Crystal record: AuPb (P63/mmc)

This crystal was built from AuSn (P63/mmc) by replacing Sn by Pb.

Structure relaxed by r2SCAN in our DFT code. Relaxed separately: the hybrid HSE06 (our DFT code), PBEsol (our DFT code) and r2SCAN+SOC (our DFT code).

Computing times, on virtual CPUs of a shared AMD EPYC server
Method | k-points | One run
r2SCAN (our DFT code) | 10×10×7 | 34 s on 1 CPU
r2SCAN (VASP) | 10×10×7 | not given
PBEsol (our DFT code) | 10×10×7 | 18 s on 1 CPU
r2SCAN-L (VASP) | 10×10×7 | not given
r2SCAN+SOC (our DFT code) | 10×10×7 | 52 s on 1 CPU
HSE06 (our DFT code) | 8×8×6 | 44 s on 4 CPUs
HISS+SOC (our DFT code) | 8×8×6 | 2.1 min on 16 CPUs
One run is the wall time to compute the 4-atom cell from scratch, at fixed geometry with those k-points, plus any analysis of its bands, orbitals and charges, which differs between methods.

The Fermi velocity is from interpolated bands, which at times puts it 10 to 20% too low. HSE06 tends to make a metal's bands too wide and its moments too large, so a GGA is often nearer to measurement. The density of states is a broadened average over interpolated bands, and can be 20% or more from the value at the Fermi level itself.

The crystal is hexagonal (P63/mmc). Its primitive cell in POSCAR format:
AuPb
1.0
4.5618 0 0
-2.2809 3.9506 0
0 0 5.6591
Pb Au
2 2
Direct
0.3333 0.6667 0.25
0.6667 0.3333 0.75
0 0 0
0 0 0.5

Property | r2SCAN | HSE06 | PBEsol | r2SCAN+SOC
Formation energy (eV/atom) | −0.116 | −0.076 | −0.073 | −0.064
Volume per atom (Å³) | 25.50 | 25.42 | 24.80 | 25.16
Bulk modulus (GPa) | 68 | 67 | 74 | n/a
Density of states at E_F (states/eV per atom) | 0.32 | 0.34 | 0.33 | 0.34
Shear modulus (GPa) | 16 | 16 | 18 | n/a
Debye temperature from elasticity (K) | 128 | 126 | 131 | n/a
Highest phonon at Γ (cm⁻¹) | n/a | 142 | 146 | n/a
Mean Fermi velocity (10⁵ m/s) | 12.2 | 11.8 | 11.8 | 10.4

It has no band gap in r2SCAN. It has none in HSE06 or HISS+SOC either. The machine-learned potential PET-OMat-S disagrees on the highest TO phonon at Γ, giving 102 cm⁻¹.

At 0 K, PBEsol finds no imaginary vibration at the zone centre, though the machine-learned potential PET-OMat-S finds almost no stiffness against one strain.